Relaxed structures: SbNbS4

In SbNbS4, every Sb atom was replaced by P or As. Each began in the structure of SbNbS4, and the atoms and the lattice relaxed within its symmetry.

SbNbS4 (Cm), unstable to distortion according to a learned potential, relaxed in PBE+D3(BJ) (VASP):
{"group": "Cm", "cell": {"a": 11.904, "b": 3.432, "c": 6.286, "beta": 100.51}, "sites": [["Nb", "2a", 0.4941, 0, 0.4922], ["S", "2a", 0.1322, 0, 0.6788], ["S", "2a", 0.1379, 0.5, 0.2541], ["S", "2a", 0.3664, 0, 0.1502], ["S", "2a", 0.3668, 0.5, 0.5973], ["Sb", "2a", 0.0087, 0, 0.9961]]}

PNbS4 (Cm), relaxed in PBE+D3(BJ) (VASP):
{"group": "Cm", "cell": {"a": 12.668, "b": 3.231, "c": 5.273, "beta": 99.33}, "sites": [["Nb", "2a", 0.4768, 0, 0.4877], ["P", "2a", 0.0357, 0, 0.9], ["S", "2a", 0.0981, 0, 0.3101], ["S", "2a", 0.1514, 0.5, 0.821], ["S", "2a", 0.3361, 0.5, 0.3833], ["S", "2a", 0.408, 0, 0.9293]]}

AsNbS4 (Cm), held on the lattice of SbNbS4, relaxed in r2SCAN+D3(BJ) (VASP):
{"group": "Cm", "cell": {"a": 12.266, "b": 3.45, "c": 6.302, "beta": 100.08}, "sites": [["As", "2a", 0.0324, 0, 0.008], ["Nb", "2a", 0.4776, 0, 0.4884], ["S", "2a", 0.1187, 0, 0.6818], ["S", "2a", 0.1347, 0.5, 0.2312], ["S", "2a", 0.3648, 0.5, 0.609], ["S", "2a", 0.3779, 0, 0.1503]]}

AsNbS4 (Cm), held on the lattice of SbNbS4, relaxed in PBE+D3(BJ) (VASP):
{"group": "Cm", "cell": {"a": 11.905, "b": 3.432, "c": 6.286, "beta": 100.52}, "sites": [["As", "2a", 0.0283, 0, 0.0099], ["Nb", "2a", 0.4802, 0, 0.488], ["S", "2a", 0.123, 0, 0.6828], ["S", "2a", 0.138, 0.5, 0.2392], ["S", "2a", 0.3618, 0.5, 0.6062], ["S", "2a", 0.3748, 0, 0.1426]]}
